Relaxed structures: MgGa2HfO6

In MgGa2HfO6, a fraction x of the Ga atoms was replaced by In. Every composition used one cell of 10 atoms with 2 of these sites, and the atoms and the lattice relaxed.

MgInGaHfO6 (R3), relaxed in PBEsol:
{"group": "R3", "cell": {"a": 5.27, "c": 14.058}, "sites": [["Ga", "3a", 0, 0, 0.7076], ["Hf", "3a", 0, 0, 0.4982], ["In", "3a", 0, 0, 0.2195], ["Mg", "3a", 0, 0, 0.0037], ["O", "9b", 0.0139, 0.7199, 0.6076], ["O", "9b", 0.0231, 0.346, 0.7704]]}

MgInGaHfO6 (R3), relaxed in r2SCAN+D3(BJ):
{"group": "R3", "cell": {"a": 5.253, "c": 14.019}, "sites": [["Ga", "3a", 0, 0, 0.7074], ["Hf", "3a", 0, 0, 0.4982], ["In", "3a", 0, 0, 0.2189], ["Mg", "3a", 0, 0, 0.0036], ["O", "9b", 0.0135, 0.7189, 0.6079], ["O", "9b", 0.024, 0.3455, 0.7704]]}

MgIn2HfO6 (R3), relaxed in r2SCAN+D3(BJ):
{"group": "R3", "cell": {"a": 5.377, "c": 14.349}, "sites": [["Hf", "3a", 0, 0, 0.4976], ["In", "3a", 0, 0, 0.2858], ["In", "3a", 0, 0, 0.7824], ["Mg", "3a", 0, 0, 0.9974], ["O", "9b", 0.042, 0.3563, 0.5618], ["O", "9b", 0.0458, 0.6841, 0.0627]]}
